Relaxed structures: KTlCu2Cl4

Films of KTlCu2Cl4 with (010) faces were cut to different thicknesses. Each has the bulk's composition, and bare surfaces. Indices refer to the conventional cell of the ordered crystal (I222). On the tetragonal axes of the simpler crystal in which K and Tl aren't told apart, (010) is of the type {100}. The in-plane lattice was held at the bulk's, and all atoms relaxed.

KTlCu2Cl4 (I222), relaxed in PBEsol (VASP):
{"group": "I222", "cell": {"a": 7.331, "b": 7.36, "c": 7.625}, "sites": [["Cl", "8k", 0.1975, 0.2962, 0.7828], ["Cu", "4j", 0, 0.5, 0.1747], ["K", "2a", 0, 0, 0], ["Tl", "2c", 0, 0, 0.5]]}

The (010) surface of KTlCu2Cl4 (I222), 7.4 Å film, relaxed in r2SCAN (VASP):
16
Lattice="7.4476 0 0 0 7.6339 0 0 0 19.6809" pbc="T T F"
Cl 1.927 2.301 6.584
Cl 5.521 5.333 6.584
Cu 0.247 2.474 7.841
Cu 7.2 5.16 7.841
Tl 3.724 0 7.958
K 3.724 3.817 8.499
Cl 6.107 2.044 9.186
Cl 1.341 5.59 9.186
Cl 2.383 1.773 10.495
Cl 5.064 5.861 10.495
K 0 0 11.182
Tl 0 3.817 11.723
Cu 3.971 1.343 11.84
Cu 3.476 6.291 11.84
Cl 5.651 1.516 13.097
Cl 1.797 6.118 13.097

The (010) surface of KTlCu2Cl4 (I222), 7.4 Å film, relaxed in PBEsol (VASP):
16
Lattice="7.3305 0 0 0 7.6254 0 0 0 19.6809" pbc="T T F"
Cl 1.918 2.253 6.611
Cl 5.412 5.372 6.611
Cu 0.26 2.477 7.864
Cu 7.071 5.148 7.864
Tl 3.665 0 8.033
K 3.665 3.813 8.491
Cl 6.013 2.057 9.198
Cl 1.318 5.568 9.198
Cl 2.347 1.755 10.483
Cl 4.983 5.87 10.483
K 0 0 11.19
Tl 0 3.813 11.647
Cu 3.925 1.336 11.817
Cu 3.406 6.29 11.817
Cl 5.584 1.56 13.07
Cl 1.747 6.066 13.07

The (010) surface of KTlCu2Cl4 (I222), 11.0 Å film, relaxed in r2SCAN (VASP):
24
Lattice="7.4476 0 0 0 7.6339 0 0 0 23.3611" pbc="T T F"
Cl 1.745 1.609 6.477
Cl 5.702 6.025 6.477
K 3.724 3.817 7.817
Cu 0.185 1.369 7.882
Cu 7.263 6.265 7.882
Tl 3.724 0 8.214
Cl 6.092 1.746 9.306
Cl 1.355 5.888 9.306
Cl 2.262 2.187 10.186
Cl 5.186 5.447 10.186
K 0 0 11.681
Cu 3.724 2.485 11.681
Tl 0 3.817 11.681
Cu 3.724 5.149 11.681
Cl 5.186 2.187 13.175
Cl 2.262 5.447 13.175
Cl 1.355 1.746 14.055
Cl 6.092 5.888 14.055
Tl 3.724 0 15.147
Cu 7.263 1.369 15.479
K 3.724 3.817 15.544
Cu 0.185 6.265 15.479
Cl 5.702 1.609 16.884
Cl 1.745 6.025 16.884

The (010) surface of KTlCu2Cl4 (I222), 11.0 Å film, relaxed in PBEsol (VASP):
24
Lattice="7.3305 0 0 0 7.6254 0 0 0 23.3611" pbc="T T F"
Cl 1.772 1.547 6.539
Cl 5.558 6.078 6.539
K 3.665 3.813 7.836
Cu 0.229 1.331 7.948
Cu 7.101 6.294 7.948
Tl 3.665 0 8.343
Cl 6.024 1.744 9.343
Cl 1.307 5.882 9.343
Cl 2.221 2.218 10.189
Cl 5.11 5.408 10.189
K 0 0 11.681
Cu 3.665 2.509 11.681
Tl 0 3.813 11.681
Cu 3.665 5.116 11.681
Cl 5.11 2.218 13.173
Cl 2.221 5.408 13.173
Cl 1.307 1.744 14.018
Cl 6.024 5.882 14.018
Tl 3.665 0 15.018
Cu 7.101 1.331 15.413
Cu 0.229 6.294 15.413
K 3.665 3.813 15.525
Cl 5.558 1.547 16.823
Cl 1.772 6.078 16.823

The (010) surface of KTlCu2Cl4 (I222), 14.7 Å film, relaxed in r2SCAN (VASP):
32
Lattice="7.4476 0 0 0 7.6339 0 0 0 27.0414" pbc="T T F"
Cl 1.814 1.578 6.432
Cl 5.633 6.055 6.432
Cu 0.241 1.369 7.824
K 3.724 3.817 7.758
Cu 7.207 6.265 7.824
Tl 3.724 0 8.267
Cl 6.145 1.77 9.236
Cl 1.303 5.863 9.236
Cl 2.345 2.232 10.191
Cl 5.103 5.402 10.191
K 0 0 11.565
Tl 0 3.817 11.615
Cu 3.78 2.48 11.732
Cu 3.668 5.153 11.732
Cl 5.248 2.145 13.223
Cl 2.2 5.489 13.223
Cl 1.524 1.672 13.819
Cl 5.923 5.962 13.819
Cu 0.056 1.336 15.309
Cu 7.391 6.297 15.309
Tl 3.724 0 15.426
K 3.724 3.817 15.477
Cl 6.069 1.585 16.85
Cl 1.379 6.049 16.85
Cl 2.421 2.047 17.806
Cl 5.026 5.587 17.806
Tl 0 3.817 18.774
Cu 3.965 2.448 19.217
Cu 3.483 5.186 19.217
K 0 0 19.283
Cl 5.538 2.238 20.609
Cl 1.91 5.395 20.609

The (010) surface of KTlCu2Cl4 (I222), 14.7 Å film, relaxed in PBEsol (VASP):
32
Lattice="7.3305 0 0 0 7.6254 0 0 0 27.0414" pbc="T T F"
Cl 1.832 1.492 6.542
Cl 5.499 6.134 6.542
K 3.665 3.813 7.811
Cu 0.265 1.32 7.929
Cu 7.065 6.305 7.929
Tl 3.665 0 8.447
Cl 6.062 1.781 9.307
Cl 1.269 5.845 9.307
Cl 2.293 2.279 10.23
Cl 5.037 5.346 10.23
K 0 0 11.578
Tl 0 3.813 11.667
Cu 3.697 2.507 11.783
Cu 3.633 5.119 11.783
Cl 5.164 2.149 13.251
Cl 2.166 5.476 13.251
Cl 1.499 1.664 13.791
Cl 5.831 5.962 13.791
Cu 0.032 1.306 15.259
Cu 7.298 6.319 15.259
Tl 3.665 0 15.374
K 3.665 3.813 15.463
Cl 5.959 1.534 16.812
Cl 1.372 6.092 16.812
Cl 2.397 2.032 17.734
Cl 4.934 5.593 17.734
Tl 0 3.813 18.595
Cu 3.931 2.493 19.112
Cu 3.4 5.133 19.112
K 0 0 19.231
Cl 5.497 2.321 20.499
Cl 1.833 5.304 20.499

The (010) surface of KTlCu2Cl4 (I222), 18.4 Å film, relaxed in r2SCAN (VASP):
40
Lattice="7.4476 0 0 0 7.6339 0 0 0 30.7216" pbc="T T F"
Cl 1.808 1.562 6.428
Cl 5.64 6.072 6.428
K 3.724 3.817 7.726
Cu 0.238 1.367 7.827
Cu 7.21 6.267 7.827
Tl 3.724 0 8.262
Cl 6.135 1.778 9.228
Cl 1.312 5.855 9.228
Cl 2.315 2.252 10.156
Cl 5.132 5.382 10.156
K 0 0 11.538
Tl 0 3.817 11.649
Cu 3.768 2.476 11.679
Cu 3.679 5.158 11.679
Cl 5.224 2.108 13.171
Cl 2.224 5.526 13.171
Cl 1.449 1.656 13.832
Cl 5.999 5.978 13.832
Tl 3.724 0 15.361
Cu 0 1.353 15.361
K 3.724 3.817 15.361
Cu 0 6.281 15.361
Cl 5.999 1.656 16.889
Cl 1.449 5.978 16.889
Cl 2.224 2.108 17.55
Cl 5.224 5.526 17.55
Cu 3.679 2.476 19.043
Cu 3.768 5.158 19.043
Tl 0 3.817 19.073
K 0 0 19.184
Cl 5.132 2.252 20.566
Cl 2.315 5.382 20.566
Cl 1.312 1.778 21.494
Cl 6.135 5.855 21.494
Tl 3.724 0 22.46
Cu 7.21 1.367 22.894
Cu 0.238 6.267 22.894
K 3.724 3.817 22.996
Cl 5.64 1.562 24.294
Cl 1.808 6.072 24.294

The (010) surface of KTlCu2Cl4 (I222), 18.4 Å film, relaxed in PBEsol (VASP):
40
Lattice="7.3305 0 0 0 7.6254 0 0 0 30.7216" pbc="T T F"
Cl 1.839 1.48 6.544
Cl 5.491 6.145 6.544
K 3.665 3.813 7.794
Cu 0.268 1.321 7.928
Cu 7.062 6.305 7.928
Tl 3.665 0 8.461
Cl 6.061 1.787 9.3
Cl 1.269 5.839 9.3
Cl 2.264 2.297 10.215
Cl 5.066 5.328 10.215
K 0 0 11.573
Cu 3.695 2.501 11.741
Tl 0 3.813 11.714
Cu 3.635 5.124 11.741
Cl 5.146 2.11 13.213
Cl 2.184 5.515 13.213
Cl 1.434 1.633 13.839
Cl 5.897 5.992 13.839
Tl 3.665 0 15.361
Cu 0 1.322 15.361
K 3.665 3.813 15.361
Cu 0 6.303 15.361
Cl 5.897 1.633 16.883
Cl 1.434 5.992 16.883
Cl 2.184 2.11 17.509
Cl 5.146 5.515 17.509
Cu 3.635 2.501 18.981
Tl 0 3.813 19.007
Cu 3.695 5.124 18.981
K 0 0 19.148
Cl 5.066 2.297 20.507
Cl 2.264 5.328 20.507
Cl 1.269 1.787 21.422
Cl 6.061 5.839 21.422
Tl 3.665 0 22.261
Cu 7.062 1.321 22.794
Cu 0.268 6.305 22.794
K 3.665 3.813 22.928
Cl 5.491 1.48 24.178
Cl 1.839 6.145 24.178
